Relaxed structures: La3GaO6

In La3GaO6, one O atom in 24 (site 1 of 4) was replaced by H or S. All runs used one cell of 40 atoms, in which the atoms and the lattice relaxed.

La3GaO6 (Cmc21), relaxed in HSE06:
{"group": "Cmc2_1", "cell": {"a": 9.391, "b": 11.813, "c": 5.67}, "sites": [["Ga", "4a", 0, 0.3081, 0.0762], ["La", "4a", 0, 0.1048, 0.4995], ["La", "8b", 0.194, 0.3929, 0.538], ["O", "4a", 0, 0.2868, 0.7535], ["O", "4a", 0, 0.454, 0.202], ["O", "8b", 0.1514, 0.2395, 0.2377], ["O", "8b", 0.1591, 0.0115, 0.7719]]}

La3GaO6 (Cmc21), relaxed in PBEsol:
{"group": "Cmc2_1", "cell": {"a": 9.331, "b": 11.74, "c": 5.644}, "sites": [["Ga", "4a", 0, 0.1911, 0.5756], ["La", "4a", 0, 0.3947, 0.9996], ["La", "8b", 0.1935, 0.1069, 0.0378], ["O", "4a", 0, 0.0437, 0.7027], ["O", "4a", 0, 0.2142, 0.2513], ["O", "8b", 0.1527, 0.2602, 0.7393], ["O", "8b", 0.1588, 0.4888, 0.2716]]}

La3GaO6 (Cmc21), relaxed in r2SCAN:
{"group": "Cmc2_1", "cell": {"a": 9.404, "b": 11.829, "c": 5.684}, "sites": [["Ga", "4a", 0, 0.3085, 0.0758], ["La", "4a", 0, 0.1053, 0.5006], ["La", "8b", 0.1937, 0.3929, 0.5382], ["O", "4a", 0, 0.286, 0.7543], ["O", "4a", 0, 0.4547, 0.2], ["O", "8b", 0.1515, 0.2402, 0.2371], ["O", "8b", 0.159, 0.0114, 0.7725]]}

La3GaO6 (Cmc21), relaxed in r2SCAN+rVV10:
{"group": "Cmc2_1", "cell": {"a": 9.365, "b": 11.783, "c": 5.672}, "sites": [["Ga", "4a", 0, 0.3088, 0.0755], ["La", "4a", 0, 0.1057, 0.5011], ["La", "8b", 0.1934, 0.3931, 0.5383], ["O", "4a", 0, 0.2853, 0.7543], ["O", "4a", 0, 0.4557, 0.1991], ["O", "8b", 0.1521, 0.2406, 0.2373], ["O", "8b", 0.1589, 0.0114, 0.7726]]}

H substituting for O (site 1 of 4) in La3GaO6 (Cmc21), 1 in 24, spin-polarized, relaxed in HSE06:
40
Lattice="9.3827 0 0 4.6914 -5.9354 -5.7262 4.6914 5.8685 -5.6571" pbc="T T T"
O 14.074 -0.524 -10.04
O 10.87 -0.231 -9.853
O 17.278 -0.231 -9.853
La 9.383 1.116 -8.612
La 12.261 -1.315 -8.302
La 15.887 -1.315 -8.302
Ga 14.074 2.222 -8.092
O 14.074 0.54 -7.293
H 9.383 3.231 -7.291
O 7.975 -2.881 -7.194
O 10.79 -2.881 -7.194
O 6.123 3.045 -7.183
O 12.642 3.045 -7.183
O 14.074 -2.555 -7.089
O 7.892 0.108 -6.994
O 10.874 0.108 -6.994
La 9.383 -1.275 -5.699
La 14.074 4.625 -5.694
La 7.568 -4.687 -5.5
La 11.197 -4.687 -5.5
La 6.518 1.25 -5.471
La 12.247 1.25 -5.471
Ga 4.691 -2.308 -5.253
Ga 9.383 3.73 -5.216
O 4.691 -0.591 -4.52
O 6.125 -3.128 -4.367
O 12.64 -3.128 -4.367
O 9.383 -3.394 -4.262
O 7.969 2.824 -4.303
O 10.796 2.824 -4.303
O 4.691 2.474 -4.235
O 7.887 -0.167 -4.143
O 10.878 -0.167 -4.143
La 9.383 1.242 -2.855
La 2.866 -1.262 -2.651
La 6.516 -1.262 -2.651
Ga 4.691 2.241 -2.401
O 4.691 0.5 -1.699
O 1.495 0.144 -1.308
O 7.888 0.144 -1.308

H substituting for O (site 1 of 4) in La3GaO6 (Cmc21), 1 in 24, spin-polarized, relaxed in PBEsol:
40
Lattice="9.3188 0 0 4.6594 -5.8816 -5.6853 4.6594 5.8337 -5.6357" pbc="T T T"
O 13.978 -0.478 -10.011
O 10.789 -0.204 -9.799
O 17.167 -0.204 -9.799
La 9.319 1.139 -8.561
La 12.181 -1.29 -8.267
La 15.775 -1.29 -8.267
Ga 13.978 2.199 -8.062
O 13.978 0.505 -7.268
O 7.908 -2.851 -7.146
O 10.73 -2.851 -7.146
O 13.978 -2.541 -7.064
O 6.096 3.021 -7.144
O 12.542 3.021 -7.144
H 9.319 3.265 -7.054
O 7.843 0.118 -6.96
O 10.795 0.118 -6.96
La 9.319 -1.264 -5.671
La 13.978 4.592 -5.673
La 7.523 -4.648 -5.467
La 11.115 -4.648 -5.467
La 6.466 1.24 -5.443
La 12.172 1.24 -5.443
Ga 4.659 -2.271 -5.23
Ga 9.319 3.71 -5.226
O 4.659 -0.542 -4.503
O 9.319 -3.349 -4.251
O 6.093 -3.09 -4.327
O 12.545 -3.09 -4.327
O 7.905 2.812 -4.293
O 10.732 2.812 -4.293
O 4.659 2.479 -4.232
O 7.834 -0.16 -4.121
O 10.804 -0.16 -4.121
La 9.319 1.244 -2.843
La 2.851 -1.248 -2.637
La 6.467 -1.248 -2.637
Ga 4.659 2.217 -2.399
O 4.659 0.466 -1.691
O 1.478 0.14 -1.306
O 7.841 0.14 -1.306

H substituting for O (site 1 of 4) in La3GaO6 (Cmc21), 1 in 24, spin-polarized, relaxed in r2SCAN:
40
Lattice="9.3929 0 0 4.6965 -5.9391 -5.7346 4.6965 5.8764 -5.6698" pbc="T T T"
O 14.089 -0.513 -10.079
O 10.879 -0.223 -9.868
O 17.299 -0.223 -9.868
La 9.393 1.131 -8.621
La 12.278 -1.311 -8.322
La 15.9 -1.311 -8.322
Ga 14.089 2.217 -8.113
O 14.089 0.526 -7.327
O 7.981 -2.886 -7.213
O 10.804 -2.886 -7.213
O 6.131 3.038 -7.202
O 12.655 3.038 -7.202
H 9.393 3.243 -7.187
O 14.089 -2.569 -7.1
O 7.901 0.112 -7.004
O 10.885 0.112 -7.004
La 9.393 -1.28 -5.705
La 14.089 4.624 -5.701
La 7.58 -4.689 -5.511
La 11.206 -4.689 -5.511
La 6.521 1.249 -5.479
La 12.265 1.249 -5.479
Ga 4.696 -2.302 -5.269
Ga 9.393 3.739 -5.25
O 4.696 -0.578 -4.545
O 6.132 -3.118 -4.377
O 12.654 -3.118 -4.377
O 9.393 -3.387 -4.267
O 7.979 2.837 -4.327
O 10.807 2.837 -4.327
O 4.696 2.49 -4.241
O 7.895 -0.168 -4.145
O 10.89 -0.168 -4.145
La 9.393 1.251 -2.857
La 2.874 -1.265 -2.653
La 6.519 -1.265 -2.653
Ga 4.696 2.242 -2.411
O 4.696 0.497 -1.716
O 1.495 0.142 -1.309
O 7.898 0.142 -1.309

H substituting for O (site 1 of 4) in La3GaO6 (Cmc21), 1 in 24, spin-polarized, relaxed in r2SCAN+rVV10:
40
Lattice="9.3535 0 0 4.6767 -5.9119 -5.719 4.6767 5.8527 -5.6576" pbc="T T T"
O 14.03 -0.497 -10.065
O 10.832 -0.218 -9.843
O 17.228 -0.218 -9.843
La 9.353 1.135 -8.596
La 12.23 -1.301 -8.302
La 15.831 -1.301 -8.302
Ga 14.03 2.202 -8.097
O 14.03 0.508 -7.319
O 7.943 -2.875 -7.194
O 10.764 -2.875 -7.194
O 6.11 3.018 -7.185
O 12.597 3.018 -7.185
O 14.03 -2.566 -7.084
H 9.353 3.234 -7.126
O 7.869 0.115 -6.987
O 10.838 0.115 -6.987
La 9.353 -1.277 -5.688
La 14.03 4.601 -5.687
La 7.551 -4.67 -5.497
La 11.156 -4.67 -5.497
La 6.49 1.241 -5.463
La 12.217 1.241 -5.463
Ga 4.677 -2.286 -5.259
Ga 9.353 3.727 -5.248
O 4.677 -0.561 -4.54
O 6.111 -3.097 -4.365
O 12.596 -3.097 -4.365
O 9.353 -3.365 -4.257
O 7.942 2.831 -4.323
O 10.765 2.831 -4.323
O 4.677 2.491 -4.233
O 7.862 -0.168 -4.134
O 10.845 -0.168 -4.134
La 9.353 1.25 -2.849
La 2.866 -1.26 -2.643
La 6.487 -1.26 -2.643
Ga 4.677 2.232 -2.408
O 4.677 0.486 -1.717
O 1.487 0.141 -1.306
O 7.866 0.141 -1.306

S substituting for O (site 1 of 4) in La3GaO6 (Cmc21), 1 in 24, relaxed in HSE06:
40
Lattice="9.4339 0 0 4.717 -6.0265 -5.8087 4.717 5.9089 -5.6866" pbc="T T T"
O 14.151 -0.573 -10.161
O 10.962 -0.34 -10.003
O 17.34 -0.34 -10.003
La 9.434 0.978 -8.81
La 12.317 -1.358 -8.315
La 15.985 -1.358 -8.315
Ga 14.151 2.235 -8.189
O 8.04 -2.933 -7.283
O 10.828 -2.933 -7.283
O 14.151 0.579 -7.334
O 6.121 3.109 -7.288
O 12.747 3.109 -7.288
O 14.151 -2.596 -7.146
O 7.93 0.042 -7.097
O 10.937 0.042 -7.097
S 9.434 3.076 -6.981
La 9.434 -1.302 -5.793
La 14.151 4.64 -5.778
La 7.621 -4.779 -5.614
La 11.247 -4.779 -5.614
La 6.653 1.364 -5.611
La 12.215 1.364 -5.611
Ga 4.717 -2.397 -5.305
Ga 9.434 3.715 -4.921
O 6.163 -3.24 -4.455
O 12.705 -3.24 -4.455
O 4.717 -0.716 -4.507
O 9.434 -3.465 -4.341
O 7.965 -0.109 -4.26
O 10.903 -0.109 -4.26
O 4.717 2.434 -4.305
O 7.981 2.854 -4.128
O 10.887 2.854 -4.128
La 2.829 -1.237 -2.81
La 6.605 -1.237 -2.81
La 9.434 1.242 -2.849
Ga 4.717 2.267 -2.446
O 4.717 0.547 -1.7
O 1.515 0.133 -1.353
O 7.919 0.133 -1.353

S substituting for O (site 1 of 4) in La3GaO6 (Cmc21), 1 in 24, relaxed in PBEsol:
40
Lattice="9.3627 0 0 4.6813 -5.9836 -5.7927 4.6813 5.8511 -5.6545" pbc="T T T"
O 14.044 -0.54 -10.127
O 10.879 -0.349 -9.962
O 17.209 -0.349 -9.962
La 9.363 0.964 -8.771
La 12.233 -1.349 -8.281
La 15.855 -1.349 -8.281
Ga 14.044 2.189 -8.162
O 14.044 0.52 -7.315
O 7.97 -2.924 -7.248
O 10.755 -2.924 -7.248
O 6.085 3.066 -7.25
O 12.641 3.066 -7.25
O 14.044 -2.612 -7.129
O 7.875 0.03 -7.068
O 10.851 0.03 -7.068
S 9.363 3.012 -6.938
La 9.363 -1.307 -5.763
La 14.044 4.582 -5.743
La 7.566 -4.745 -5.598
La 11.16 -4.745 -5.598
La 6.599 1.338 -5.581
La 12.126 1.338 -5.581
Ga 4.681 -2.364 -5.29
Ga 9.363 3.695 -4.899
O 4.681 -0.662 -4.516
O 6.129 -3.202 -4.421
O 12.596 -3.202 -4.421
O 9.363 -3.431 -4.347
O 4.681 2.418 -4.301
O 7.909 -0.111 -4.24
O 10.816 -0.111 -4.24
O 7.903 2.83 -4.098
O 10.822 2.83 -4.098
La 2.818 -1.23 -2.793
La 6.545 -1.23 -2.793
La 9.363 1.235 -2.833
Ga 4.681 2.234 -2.442
O 4.681 0.497 -1.707
O 1.505 0.121 -1.345
O 7.858 0.121 -1.345

S substituting for O (site 1 of 4) in La3GaO6 (Cmc21), 1 in 24, relaxed in r2SCAN:
40
Lattice="9.441 0 0 4.7205 -6.0284 -5.8333 4.7205 5.9002 -5.6997" pbc="T T T"
O 14.162 -0.566 -10.213
O 10.97 -0.347 -10.031
O 17.354 -0.347 -10.031
La 9.441 0.976 -8.834
La 12.334 -1.359 -8.339
La 15.99 -1.359 -8.339
Ga 14.162 2.217 -8.22
O 14.162 0.548 -7.385
O 8.046 -2.949 -7.313
O 10.836 -2.949 -7.313
O 6.125 3.088 -7.314
O 12.757 3.088 -7.314
O 14.162 -2.624 -7.166
O 7.936 0.034 -7.115
O 10.946 0.034 -7.115
S 9.441 3.056 -6.983
La 9.441 -1.315 -5.803
La 14.162 4.621 -5.782
La 7.628 -4.78 -5.636
La 11.254 -4.78 -5.636
La 6.652 1.35 -5.62
La 12.23 1.35 -5.62
Ga 4.721 -2.384 -5.33
Ga 9.441 3.716 -4.934
O 4.721 -0.684 -4.565
O 6.169 -3.222 -4.471
O 12.714 -3.222 -4.471
O 9.441 -3.457 -4.357
O 7.973 -0.113 -4.268
O 10.909 -0.113 -4.268
O 4.721 2.441 -4.313
O 7.984 2.859 -4.137
O 10.898 2.859 -4.137
La 2.836 -1.239 -2.816
La 6.605 -1.239 -2.816
La 9.441 1.246 -2.846
Ga 4.721 2.257 -2.457
O 4.721 0.525 -1.731
O 1.518 0.126 -1.35
O 7.923 0.126 -1.35

S substituting for O (site 1 of 4) in La3GaO6 (Cmc21), 1 in 24, relaxed in r2SCAN+rVV10:
40
Lattice="9.3974 0 0 4.6987 -6.0035 -5.8288 4.6987 5.865 -5.684" pbc="T T T"
O 14.096 -0.556 -10.205
O 10.919 -0.357 -10.013
O 17.273 -0.357 -10.013
La 9.397 0.965 -8.817
La 12.282 -1.355 -8.323
La 15.91 -1.355 -8.323
Ga 14.096 2.193 -8.209
O 14.096 0.519 -7.385
O 8.005 -2.947 -7.303
O 10.789 -2.947 -7.303
O 6.1 3.06 -7.3
O 12.695 3.06 -7.3
O 14.096 -2.634 -7.154
O 7.9 0.027 -7.102
O 10.894 0.027 -7.102
S 9.397 3.017 -6.958
La 9.397 -1.318 -5.789
La 14.096 4.585 -5.763
La 7.594 -4.761 -5.63
La 11.201 -4.761 -5.63
La 6.618 1.333 -5.605
La 12.177 1.333 -5.605
Ga 4.699 -2.366 -5.326
Ga 9.397 3.701 -4.922
O 4.699 -0.656 -4.582
O 6.145 -3.197 -4.46
O 12.65 -3.197 -4.46
O 9.397 -3.438 -4.357
O 7.938 -0.117 -4.258
O 10.856 -0.117 -4.258
O 4.699 2.432 -4.306
O 7.94 2.846 -4.124
O 10.855 2.846 -4.124
La 2.829 -1.235 -2.806
La 6.568 -1.235 -2.806
La 9.397 1.24 -2.837
Ga 4.699 2.24 -2.455
O 4.699 0.502 -1.741
O 1.513 0.121 -1.345
O 7.884 0.121 -1.345
